Crystal record: La4SiSbS2 (Imma)

La4SiSbS2 was derived from La4SiSbTe2 (P2/m) by rearranging the Si and Te atoms into a pattern of space group Imma, then replacing Te by S.

Structure relaxed by r2SCAN in the program VASP. Relaxed separately: PBEsol (VASP) and the machine-learned potential SevenNet-0.

Computing times, on virtual CPUs of a shared AMD EPYC server
Method | k-points | One run
r2SCAN (VASP) | 5×5×5 | 5.7 min on 16 CPUs
PBEsol (VASP) | 5×5×5 | 4 min on 12 CPUs
SevenNet-0 | n/a | under 1 s on 1 CPU
One run is the wall time to compute the 16-atom cell from scratch, at fixed geometry with those k-points, plus any analysis of its bands, orbitals and charges, which differs between methods.

The formation energy's elemental references include the S8 molecule. The density of states is a broadened average over interpolated bands, and can be 20% or more from the value at the Fermi level itself.

Method | Formation energy (eV/atom) | Volume per atom (Å³) | Bulk modulus (GPa) | Density of states within 0.4 eV of E_F (states/eV per atom)
r2SCAN | −1.794 | 29.15 | n/a | 0.37
PBEsol | −1.568 | 27.80 | n/a | 0.40
SevenNet-0 | −1.553 | 28.91 | 65 | n/a

It has no band gap in r2SCAN.

At 0 K, SevenNet-0 finds no imaginary vibration at the zone centre.

data_La4SiSbS2
_symmetry_space_group_name_H-M 'Imma'
_symmetry_Int_Tables_number 74
_cell_length_a 8.711
_cell_length_b 12.323
_cell_length_c 8.69
_cell_angle_alpha 90
_cell_angle_beta 90
_cell_angle_gamma 90
loop_
_atom_site_label
_atom_site_fract_x
_atom_site_fract_y
_atom_site_fract_z
Si1 0 0 0
S1 0 0 0.5
Sb1 0.25 0.25 0.75
S2 0.25 0.25 0.25
La1 0 0.25 0.4886
La2 0 0.25 0.012
La3 0.25 0.0055 0.25